AgBiAsCl (P3m1)

AgBiAsCl was modelled from AgBiAsBr (P3m1; itself made from MnTe by substitution) by replacing Br by Cl.

Quantum ESPRESSO relaxed the cell in PBE+D3(BJ), with GBRV 1.5 ultrasoft PBE pseudopotentials, cutoffs of 50 Ry for the orbitals and 400 Ry for the density, and Gaussian smearing of 0.02 eV. That geometry also served for the hybrid B3PW91 (PySCF). A copy was also relaxed with the machine-learned potential PET-OMAD-S+D3(BJ).

Computing times, on virtual CPUs of a shared server
Method | k-points | One run
PBE+D3(BJ) (Quantum ESPRESSO) | 8×8×4 | 2.7 min on 1 CPU
B3PW91 (PySCF) | 4×4×2 | not given
PET-OMAD-S+D3(BJ) | n/a | under 1 s on 1 CPU
One run is the wall time to compute the 4-atom cell from scratch, at fixed geometry with those k-points, plus any analysis of its bands, orbitals and charges, which differs between methods.

The B3PW91 k-mesh misses a band edge, which was reached by a step of 0.50 eV along the PBE+D3(BJ) bands. Spin-orbit coupling is left out of the properties listed below, though the crystal holds Bi.

Property | Method and value
Band gap (eV) | PBE+D3(BJ) gives 0.47, B3PW91 gives 1.38
Formation energy (eV/atom) | PBE+D3(BJ) gives −0.269, PET-OMAD-S+D3(BJ) gives −0.225
Volume per atom (Å³) | PBE+D3(BJ) gives 24.73, PET-OMAD-S+D3(BJ) gives 23.32
Bulk modulus (GPa) | PET-OMAD-S+D3(BJ) gives 57
Shear modulus (GPa) | PET-OMAD-S+D3(BJ) gives 15

In PBE+D3(BJ) the gap is indirect. Local-orbital optB88-vdW in the program CP2K disagrees on the volume per atom, giving 26.47 Å³.

At 0 K, PBE+D3(BJ) finds no imaginary vibration at the zone centre.

The crystal is trigonal (P3m1). Its primitive cell in fractional coordinates:
a, b, c = 4.064, 4.064, 6.916 Å; α, β, γ = 90°, 90°, 120°
As 0.3333 0.6667 0.266
Cl 0.6667 0.3333 0.7031
Ag 0 0 0.4939
Bi 0 0 0.037